Computed properties of Hf4TiCrC2N4 (Amm2)

Hf4TiCrC2N4 was derived from Hf2TiCN2 (I4mm; itself made from HfN by substitution) by replacing 50% of the Ti by Cr in an ordered pattern.

How was it computed?
Structure relaxed by PBEsol in the program VASP. Relaxed separately: the machine-learned potential PET-OMat-S.

Computing times, on virtual CPUs of a shared server
Method | k-points | One run
PBEsol (VASP) | 7×7×7 | 5.5 min on 16 CPUs
r2SCAN (VASP) | 7×7×7 | 16 min on 16 CPUs
PET-OMat-S | n/a | under 1 s on 1 CPU
One run is the wall time to compute the 12-atom cell from scratch, at fixed geometry with those k-points, plus any analysis of its bands, orbitals and charges, which differs between methods.

The formation energy's elemental references include diamond-cubic C. The spins were started parallel, and another order may lie lower.

What does the calculation predict?
Formation energy (eV/atom): PBEsol gives −1.420, PET-OMat-S gives −1.307
Spin moment per atom (μB): PBEsol gives 0.20
Volume per atom (Å³): PBEsol gives 10.97, PET-OMat-S gives 11.32
Bulk modulus (GPa): PET-OMat-S gives 236

It has no band gap in PBEsol, and the states at the Fermi level are mainly Cr d, Hf d and Ti d. With 9×9×9 k-points in place of 7×7×7, PBEsol gives a spin moment per atom of 0.23 μB.

What is known of its stability?
At 0 K, PET-OMat-S finds no imaginary vibration in a supercell of 48 atoms. Its PBEsol energy of mixing from Hf2TiCN2 and Hf2CrCN2 in the I4mm structure is +3 meV/atom.

Where are the atoms?
data_Hf4TiCrC2N4
_symmetry_space_group_name_H-M 'Amm2'
_symmetry_Int_Tables_number 38
_cell_length_a 4.462
_cell_length_b 4.461
_cell_length_c 13.229
_cell_angle_alpha 90
_cell_angle_beta 90
_cell_angle_gamma 90
loop_
_atom_site_label
_atom_site_fract_x
_atom_site_fract_y
_atom_site_fract_z
C1 0.5 0 0.6634
C2 0 0 0.1627
N1 0 0 0.8374
N2 0.5 0 0.3396
N3 0.5 0 0.9985
N4 0 0 0.4988
Cr1 0.5 0 0.5045
Ti1 0 0 0.0019
Hf1 0.5 0 0.8366
Hf2 0 0 0.3366
Hf3 0 0 0.6606
Hf4 0.5 0 0.1594